Relaxed structures: Si6CGe5

One point defect at a time was put into Si6CGe5: C vacancy; C-on-Si antisite (site 4 of 4). The perfect cell has 48 atoms. Its lattice was held, and the atoms relaxed.

Si6CGe5 (Pmm2), relaxed in PBE (GPAW):
{"group": "Pmm2", "cell": {"a": 3.82, "b": 11.545, "c": 5.374}, "sites": [["C", "1a", 0, 0, 0.2348], ["Ge", "1d", 0.5, 0.5, 0.7547], ["Ge", "2g", 0, 0.3187, 0.251], ["Ge", "2h", 0.5, 0.1478, 0.7455], ["Si", "1b", 0, 0.5, 0.0191], ["Si", "1c", 0.5, 0, 0.4221], ["Si", "2g", 0, 0.1346, 0.0195], ["Si", "2h", 0.5, 0.3256, 0.5187]]}

A neutral C vacancy in Si6CGe5 (Pmm2), 48-atom cell, relaxed in PBE (GPAW):
{"group": "Amm2", "cell": {"a": 11.545, "b": 15.281, "c": 10.749}, "sites": [["C", "2a", 0, 0, 0.3843], ["C", "4d", 0, 0.2362, 0.3816], ["Ge", "4c", 0.3099, 0, 0.8777], ["Ge", "4c", 0.317, 0, 0.3753], ["Ge", "4e", 0.5, 0.1238, 0.6234], ["Ge", "4e", 0.5, 0.124, 0.1218], ["Ge", "8f", 0.1456, 0.1276, 0.6324], ["Ge", "8f", 0.146, 0.1221, 0.1239], ["Ge", "8f", 0.3189, 0.25, 0.3729], ["Si", "2b", 0.5, 0, 0.4893], ["Si", "2b", 0.5, 0, 0.9886], ["Si", "4c", 0.11, 0, 0.9791], ["Si", "4c", 0.1331, 0, 0.4956], ["Si", "4d", 0, 0.1186, 0.2886], ["Si", "4d", 0, 0.1474, 0.7972], ["Si", "4e", 0.5, 0.2493, 0.491], ["Si", "8f", 0.1354, 0.2491, 0.4891], ["Si", "8f", 0.324, 0.1244, 0.2385], ["Si", "8f", 0.3249, 0.1234, 0.7413]]}

A neutral C-on-Si antisite (site 4 of 4) in Si6CGe5 (Pmm2), 48-atom cell, relaxed in PBE (GPAW):
{"group": "Amm2", "cell": {"a": 11.545, "b": 15.281, "c": 10.749}, "sites": [["C", "2a", 0, 0, 0.3835], ["C", "2a", 0, 0, 0.8836], ["C", "2b", 0.5, 0, 0.9919], ["C", "4d", 0, 0.2463, 0.386], ["Ge", "4c", 0.3188, 0, 0.374], ["Ge", "4c", 0.3408, 0, 0.8885], ["Ge", "4e", 0.5, 0.1095, 0.104], ["Ge", "4e", 0.5, 0.1279, 0.6218], ["Ge", "8f", 0.1482, 0.1257, 0.127], ["Ge", "8f", 0.1506, 0.1232, 0.632], ["Ge", "8f", 0.3212, 0.2471, 0.3698], ["Si", "2b", 0.5, 0, 0.4912], ["Si", "4c", 0.135, 0, 0.491], ["Si", "4c", 0.1379, 0, 0.9916], ["Si", "4d", 0, 0.1239, 0.7907], ["Si", "4d", 0, 0.1258, 0.2892], ["Si", "4e", 0.5, 0.2459, 0.9888], ["Si", "8f", 0.1371, 0.2475, 0.4908], ["Si", "8f", 0.3293, 0.1215, 0.2338], ["Si", "8f", 0.33, 0.1228, 0.7463]]}
